Relaxed structures: IrPt4

The amount of Ga in IrPt4 was varied, by putting it in place of one Pt atom in cells of 30, 20 and 5 atoms. In each cell the atoms and the lattice relaxed.

Ga substituting for Pt in IrPt4 (I4/m), 4.17% Ga, relaxed in PBE (VASP):
30
Lattice="-3.1183 3.1188 -5.9148 3.1183 -3.1188 -5.9148 -6.239 -6.2401 0" pbc="T T T"
Ga -4.355 -5.604 -9.858
Ir -3.127 -3.118 -9.858
Pt -1.838 -0.612 -9.858
Pt -3.742 -7.492 -7.885
Ir -6.214 -6.254 -7.903
Pt -2.507 -4.973 -7.907
Pt -4.975 -3.774 -7.909
Pt -1.265 -2.486 -7.882
Pt -3.748 -1.266 -7.895
Pt -2.477 1.271 -7.887
Pt -1.856 -6.893 -5.892
Pt -4.38 -5.613 -5.907
Pt -6.86 -4.374 -5.916
Pt -0.629 -4.384 -5.906
Ir -9.332 -3.135 -5.898
Ir -3.137 -3.126 -5.919
Pt -5.625 -1.854 -5.894
Pt 0.642 -1.848 -5.914
Pt -1.879 -0.626 -5.901
Pt -4.384 0.633 -5.919
Pt -3.708 -7.524 -3.943
Pt -2.491 -4.969 -3.943
Pt -5.025 -3.747 -3.943
Pt -1.264 -2.49 -3.943
Pt -3.763 -1.27 -3.943
Ir -0.019 -0.005 -3.943
Pt -2.47 1.295 -3.943
Pt -4.38 -5.613 -1.98
Ir -3.137 -3.126 -1.967
Pt -1.879 -0.626 -1.985

Ga substituting for Pt in IrPt4 (I4/m), 6.25% Ga, relaxed in PBE (VASP):
20
Lattice="-0.0042 -6.2314 -3.9493 -6.2302 -0.0042 3.9493 0.0042 6.2314 -3.9493" pbc="T T T"
Pt -1.843 -0.612 -5.924
Pt -0.577 1.853 -5.924
Pt -3.755 -1.27 -3.964
Pt -2.482 1.254 -3.953
Pt -1.253 3.752 -3.955
Pt -1.257 -2.479 -3.944
Ir -3.142 -3.119 -1.975
Pt -5.593 -1.798 -1.975
Pt -1.954 -0.623 -1.975
Ga -4.362 0.631 -1.975
Pt -0.622 1.852 -1.975
Ir -3.099 3.052 -1.975
Ir -6.229 -6.226 -0.005
Pt -4.968 -3.77 0.014
Pt -3.755 -1.27 0.015
Ir -6.224 0.005 0.005
Pt -2.482 1.254 0.004
Pt -4.964 2.461 -0.014
Pt -5.597 -1.849 1.975
Pt -4.378 0.624 1.975

Ga substituting for Pt in IrPt4 (I4/m), 25% Ga, relaxed in PBE (VASP):
5
Lattice="0 0 -4.0279 3.0744 -3.0671 -2.014 -3.0879 -3.0808 -2.014" pbc="T T T"
Pt -0.601 -4.341 -6.042
Pt 1.179 -3.695 -4.028
Ga -1.238 -2.441 -4.028
Ir -0.016 -0.045 -4.028
Pt 0.649 -1.775 -2.014
